Relaxed structures: AgCuIn4

In AgCuIn4, one Cu atom in 4 was replaced by Co, Ni or Pd. All runs used one cell of 24 atoms, in which the atoms and the lattice relaxed.

AgCuIn4 (Fmmm), relaxed in r2SCAN:
{"group": "Fmmm", "cell": {"a": 9.436, "b": 9.557, "c": 11.27}, "sites": [["Ag", "8e", 0.25, 0.25, 0], ["Cu", "8f", 0.25, 0.25, 0.25], ["In", "16m", 0, 0.1592, 0.363], ["In", "16n", 0.1603, 0, 0.136]]}

AgCuIn4 (Fmmm), relaxed in PBEsol:
{"group": "Fmmm", "cell": {"a": 9.336, "b": 9.45, "c": 11.233}, "sites": [["Ag", "8e", 0.25, 0.25, 0], ["Cu", "8f", 0.25, 0.25, 0.25], ["In", "16m", 0, 0.1597, 0.3636], ["In", "16n", 0.1608, 0, 0.1354]]}

AgCuIn4 (Fmmm), relaxed in r2SCAN+D3(BJ)-ATM:
{"group": "Fmmm", "cell": {"a": 9.387, "b": 9.5, "c": 11.221}, "sites": [["Ag", "8e", 0.25, 0.25, 0], ["Cu", "8f", 0.25, 0.25, 0.25], ["In", "16m", 0, 0.1591, 0.3632], ["In", "16n", 0.1602, 0, 0.1359]]}

AgCuIn4 (Fmmm), relaxed in HSE06:
{"group": "Fmmm", "cell": {"a": 9.481, "b": 9.631, "c": 11.339}, "sites": [["Ag", "8e", 0.25, 0.25, 0], ["Cu", "8f", 0.25, 0.25, 0.25], ["In", "16m", 0, 0.1591, 0.3631], ["In", "16n", 0.1605, 0, 0.1357]]}

Co substituting for Cu in AgCuIn4 (Fmmm), 1 in 4, relaxed in r2SCAN:
{"group": "C222", "cell": {"a": 9.367, "b": 11.391, "c": 9.429}, "sites": [["Ag", "4g", 0, 0.259, 0], ["Ag", "4h", 0, 0.2442, 0.5], ["Co", "2a", 0, 0, 0], ["Cu", "2b", 0, 0.5, 0], ["Cu", "2c", 0, 0.5, 0.5], ["Cu", "2d", 0, 0, 0.5], ["In", "8l", 0.086, 0.1133, 0.2415], ["In", "8l", 0.0897, 0.3859, 0.2536], ["In", "8l", 0.2409, 0.1129, 0.9135], ["In", "8l", 0.2478, 0.3863, 0.5911]]}

Co substituting for Cu in AgCuIn4 (Fmmm), 1 in 4, relaxed in PBEsol:
{"group": "C222", "cell": {"a": 9.281, "b": 11.367, "c": 9.309}, "sites": [["Ag", "4g", 0, 0.2585, 0], ["Ag", "4h", 0, 0.2444, 0.5], ["Co", "2a", 0, 0, 0], ["Cu", "2b", 0, 0.5, 0], ["Cu", "2c", 0, 0.5, 0.5], ["Cu", "2d", 0, 0, 0.5], ["In", "8l", 0.0858, 0.1137, 0.2422], ["In", "8l", 0.0895, 0.3854, 0.2534], ["In", "8l", 0.2415, 0.1137, 0.9139], ["In", "8l", 0.2478, 0.3853, 0.5901]]}

Co substituting for Cu in AgCuIn4 (Fmmm), 1 in 4, relaxed in HSE06:
{"group": "C222", "cell": {"a": 9.401, "b": 11.545, "c": 9.417}, "sites": [["Ag", "4g", 0, 0.2615, 0], ["Ag", "4h", 0, 0.2442, 0.5], ["Co", "2a", 0, 0, 0], ["Cu", "2b", 0, 0.5, 0], ["Cu", "2c", 0, 0.5, 0.5], ["Cu", "2d", 0, 0, 0.5], ["In", "8l", 0.0838, 0.1135, 0.2399], ["In", "8l", 0.0913, 0.386, 0.2543], ["In", "8l", 0.2385, 0.1135, 0.9155], ["In", "8l", 0.2478, 0.3855, 0.5909]]}

Ni substituting for Cu in AgCuIn4 (Fmmm), 1 in 4, relaxed in r2SCAN:
{"group": "C222", "cell": {"a": 9.419, "b": 11.337, "c": 9.438}, "sites": [["Ag", "4g", 0, 0.2559, 0], ["Ag", "4h", 0, 0.2478, 0.5], ["Cu", "2b", 0, 0.5, 0], ["Cu", "2c", 0, 0.5, 0.5], ["Cu", "2d", 0, 0, 0.5], ["In", "8l", 0.0867, 0.1134, 0.2444], ["In", "8l", 0.0908, 0.3867, 0.2515], ["In", "8l", 0.2436, 0.1129, 0.912], ["In", "8l", 0.2497, 0.3864, 0.5904], ["Ni", "2a", 0, 0, 0]]}

Ni substituting for Cu in AgCuIn4 (Fmmm), 1 in 4, relaxed in PBEsol:
{"group": "C222", "cell": {"a": 9.293, "b": 11.332, "c": 9.339}, "sites": [["Ag", "4g", 0, 0.2555, 0], ["Ag", "4h", 0, 0.2476, 0.5], ["Cu", "2b", 0, 0.5, 0], ["Cu", "2c", 0, 0.5, 0.5], ["Cu", "2d", 0, 0, 0.5], ["In", "8l", 0.086, 0.1141, 0.2448], ["In", "8l", 0.0897, 0.3857, 0.2516], ["In", "8l", 0.2442, 0.1135, 0.9124], ["In", "8l", 0.2495, 0.3857, 0.5899], ["Ni", "2a", 0, 0, 0]]}

Ni substituting for Cu in AgCuIn4 (Fmmm), 1 in 4, relaxed in HSE06:
{"group": "C222", "cell": {"a": 9.405, "b": 11.491, "c": 9.486}, "sites": [["Ag", "4g", 0, 0.2569, 0], ["Ag", "4h", 0, 0.2477, 0.5], ["Cu", "2b", 0, 0.5, 0], ["Cu", "2c", 0, 0.5, 0.5], ["Cu", "2d", 0, 0, 0.5], ["In", "8l", 0.0848, 0.114, 0.2432], ["In", "8l", 0.0903, 0.3859, 0.2518], ["In", "8l", 0.2425, 0.1129, 0.9126], ["In", "8l", 0.2497, 0.3862, 0.5908], ["Ni", "2a", 0, 0, 0]]}

Pd substituting for Cu in AgCuIn4 (Fmmm), 1 in 4, relaxed in r2SCAN:
{"group": "C222", "cell": {"a": 9.528, "b": 11.306, "c": 9.481}, "sites": [["Ag", "4g", 0, 0.2566, 0], ["Ag", "4h", 0, 0.2497, 0.5], ["Cu", "2b", 0, 0.5, 0], ["Cu", "2c", 0, 0.5, 0.5], ["Cu", "2d", 0, 0, 0.5], ["In", "8l", 0.0897, 0.1146, 0.2501], ["In", "8l", 0.0917, 0.3877, 0.2514], ["In", "8l", 0.2491, 0.1142, 0.9095], ["In", "8l", 0.2499, 0.3862, 0.59], ["Pd", "2a", 0, 0, 0]]}

Pd substituting for Cu in AgCuIn4 (Fmmm), 1 in 4, relaxed in PBEsol:
{"group": "C222", "cell": {"a": 9.343, "b": 11.365, "c": 9.382}, "sites": [["Ag", "4g", 0, 0.2555, 0], ["Ag", "4h", 0, 0.25, 0.5], ["Cu", "2b", 0, 0.5, 0], ["Cu", "2c", 0, 0.5, 0.5], ["Cu", "2d", 0, 0, 0.5], ["In", "8l", 0.0879, 0.116, 0.2503], ["In", "8l", 0.0898, 0.3863, 0.2512], ["In", "8l", 0.2495, 0.115, 0.9099], ["In", "8l", 0.25, 0.1144, 0.5893], ["Pd", "2a", 0, 0, 0]]}

Pd substituting for Cu in AgCuIn4 (Fmmm), 1 in 4, relaxed in r2SCAN+D3(BJ)-ATM:
{"group": "C222", "cell": {"a": 9.497, "b": 11.24, "c": 9.428}, "sites": [["Ag", "4g", 0, 0.2565, 0], ["Ag", "4h", 0, 0.2498, 0.5], ["Cu", "2b", 0, 0.5, 0], ["Cu", "2c", 0, 0.5, 0.5], ["Cu", "2d", 0, 0, 0.5], ["In", "8l", 0.0902, 0.1147, 0.2503], ["In", "8l", 0.0921, 0.3878, 0.2513], ["In", "8l", 0.2492, 0.1143, 0.9094], ["In", "8l", 0.2499, 0.3861, 0.5901], ["Pd", "2a", 0, 0, 0]]}

Pd substituting for Cu in AgCuIn4 (Fmmm), 1 in 4, relaxed in HSE06:
{"group": "C222", "cell": {"a": 9.476, "b": 11.508, "c": 9.532}, "sites": [["Ag", "4g", 0, 0.2561, 0], ["Ag", "4h", 0, 0.2492, 0.5], ["Cu", "2b", 0, 0.5, 0], ["Cu", "2c", 0, 0.5, 0.5], ["Cu", "2d", 0, 0, 0.5], ["In", "8l", 0.0877, 0.1154, 0.249], ["In", "8l", 0.09, 0.3864, 0.2516], ["In", "8l", 0.2483, 0.1143, 0.91], ["In", "8l", 0.2498, 0.3861, 0.5901], ["Pd", "2a", 0, 0, 0]]}
